Relaxed structures: Pt8Pd

The outermost plane of Pt on both faces of a (110) film of Pt8Pd was replaced by Ni, Ru or Ir. The film has 18 atoms in its cell. They relaxed, at the in-plane lattice that an earlier step gave it.

A (110) film of Pt8Pd, about 12 Å thick ({100} on the underlying cubic axes), relaxed in PBEsol:
18
Lattice="3.9121 0 0 -1.956 5.8677 0 0 0 22.7745" pbc="T T F"
Pt 0 0 6.562
Pt 1.956 1.952 6.563
Pt 0 3.916 6.563
Pd 1.956 0 8.468
Pt 0 1.949 8.458
Pt 1.956 3.919 8.458
Pt 0 0 10.408
Pt 1.956 1.954 10.405
Pt 0 3.913 10.405
Pt 1.956 0 12.367
Pt 0 1.954 12.369
Pt 1.956 3.913 12.369
Pd 0 0 14.306
Pt 1.956 1.949 14.316
Pt 0 3.919 14.316
Pt 1.956 0 16.213
Pt 0 1.952 16.211
Pt 1.956 3.916 16.211

A (110) film of Pt8Pd, about 12 Å thick ({100} on the underlying cubic axes), relaxed in r2SCAN:
18
Lattice="3.9121 0 0 -1.956 5.8677 0 0 0 22.7745" pbc="T T F"
Pt 0 0 6.489
Pt 1.956 1.953 6.492
Pt 0 3.915 6.492
Pd 1.956 0 8.424
Pt 0 1.947 8.417
Pt 1.956 3.921 8.417
Pt 0 0 10.393
Pt 1.956 1.954 10.391
Pt 0 3.914 10.391
Pt 1.956 0 12.381
Pt 0 1.954 12.384
Pt 1.956 3.914 12.384
Pd 0 0 14.351
Pt 1.956 1.947 14.358
Pt 0 3.921 14.358
Pt 1.956 0 16.286
Pt 0 1.953 16.282
Pt 1.956 3.915 16.282

A (110) film of Pt8Pd, about 12 Å thick ({100} on the underlying cubic axes), with Ni for the outermost Pt, spin-polarized, relaxed in PBEsol:
18
Lattice="3.9121 0 0 -1.956 5.8677 0 0 0 22.6504" pbc="T T F"
Ni 0 0 6.774
Ni 1.956 1.954 6.77
Ni 0 3.914 6.77
Pt 0 1.952 8.332
Pt 1.956 3.915 8.332
Pd 1.956 0 8.366
Pt 0 0 10.337
Pt 1.956 1.958 10.333
Pt 0 3.91 10.333
Pt 1.956 0 12.314
Pt 0 1.958 12.318
Pt 1.956 3.91 12.318
Pd 0 0 14.285
Pt 1.956 1.952 14.318
Pt 0 3.915 14.318
Ni 1.956 0 15.876
Ni 0 1.954 15.881
Ni 1.956 3.914 15.881

A (110) film of Pt8Pd, about 12 Å thick ({100} on the underlying cubic axes), with Ni for the outermost Pt, spin-polarized, relaxed in r2SCAN:
18
Lattice="3.9121 0 0 -1.956 5.8677 0 0 0 22.6504" pbc="T T F"
Ni 0 0 6.686
Ni 1.956 1.947 6.697
Ni 0 3.921 6.697
Pt 0 1.94 8.247
Pt 1.956 3.928 8.247
Pd 1.956 0 8.363
Pt 0 0 10.343
Pt 1.956 1.973 10.315
Pt 0 3.894 10.315
Pt 1.956 0 12.308
Pt 0 1.973 12.336
Pt 1.956 3.894 12.336
Pd 0 0 14.288
Pt 1.956 1.94 14.404
Pt 0 3.928 14.404
Ni 1.956 0 15.964
Ni 0 1.947 15.954
Ni 1.956 3.921 15.954

A (110) film of Pt8Pd, about 12 Å thick ({100} on the underlying cubic axes), with Ru for the outermost Pt, relaxed in PBEsol:
18
Lattice="3.9121 0 0 -1.956 5.8677 0 0 0 22.6504" pbc="T T F"
Ru 0 0 6.582
Ru 1.956 1.965 6.587
Ru 0 3.902 6.587
Pd 1.956 0 8.338
Pt 0 1.943 8.325
Pt 1.956 3.925 8.325
Pt 0 0 10.324
Pt 1.956 1.958 10.32
Pt 0 3.91 10.32
Pt 1.956 0 12.326
Pt 0 1.958 12.331
Pt 1.956 3.91 12.331
Pd 0 0 14.313
Pt 1.956 1.943 14.326
Pt 0 3.925 14.326
Ru 1.956 0 16.068
Ru 0 1.965 16.064
Ru 1.956 3.902 16.064

A (110) film of Pt8Pd, about 12 Å thick ({100} on the underlying cubic axes), with Ru for the outermost Pt, relaxed in r2SCAN:
18
Lattice="3.9121 0 0 -1.956 5.8677 0 0 0 22.6504" pbc="T T F"
Ru 0 0 6.517
Ru 1.956 1.974 6.524
Ru 0 3.893 6.524
Pd 1.956 0 8.29
Pt 0 1.939 8.28
Pt 1.956 3.929 8.28
Pt 0 0 10.307
Pt 1.956 1.958 10.302
Pt 0 3.909 10.302
Pt 1.956 0 12.343
Pt 0 1.958 12.348
Pt 1.956 3.909 12.348
Pd 0 0 14.36
Pt 1.956 1.939 14.371
Pt 0 3.929 14.371
Ru 1.956 0 16.133
Ru 0 1.974 16.126
Ru 1.956 3.893 16.126

A (110) film of Pt8Pd, about 12 Å thick ({100} on the underlying cubic axes), with Ir for the outermost Pt, relaxed in PBEsol:
18
Lattice="3.9121 0 0 -1.956 5.8677 0 0 0 22.6504" pbc="T T F"
Ir 0 0 6.543
Ir 1.956 1.954 6.549
Ir 0 3.913 6.549
Pt 0 1.947 8.341
Pt 1.956 3.92 8.341
Pd 1.956 0 8.358
Pt 0 0 10.326
Pt 1.956 1.957 10.324
Pt 0 3.911 10.324
Pt 1.956 0 12.324
Pt 0 1.957 12.326
Pt 1.956 3.911 12.326
Pd 0 0 14.292
Pt 1.956 1.947 14.31
Pt 0 3.92 14.31
Ir 1.956 0 16.108
Ir 0 1.954 16.101
Ir 1.956 3.913 16.101

A (110) film of Pt8Pd, about 12 Å thick ({100} on the underlying cubic axes), with Ir for the outermost Pt, relaxed in r2SCAN:
18
Lattice="3.9121 0 0 -1.956 5.8677 0 0 0 22.6504" pbc="T T F"
Ir 0 0 6.482
Ir 1.956 1.955 6.491
Ir 0 3.912 6.491
Pd 1.956 0 8.316
Pt 0 1.946 8.294
Pt 1.956 3.922 8.294
Pt 0 0 10.31
Pt 1.956 1.957 10.308
Pt 0 3.911 10.308
Pt 1.956 0 12.341
Pt 0 1.957 12.342
Pt 1.956 3.911 12.342
Pd 0 0 14.334
Pt 1.956 1.946 14.356
Pt 0 3.922 14.356
Ir 1.956 0 16.168
Ir 0 1.955 16.159
Ir 1.956 3.912 16.159
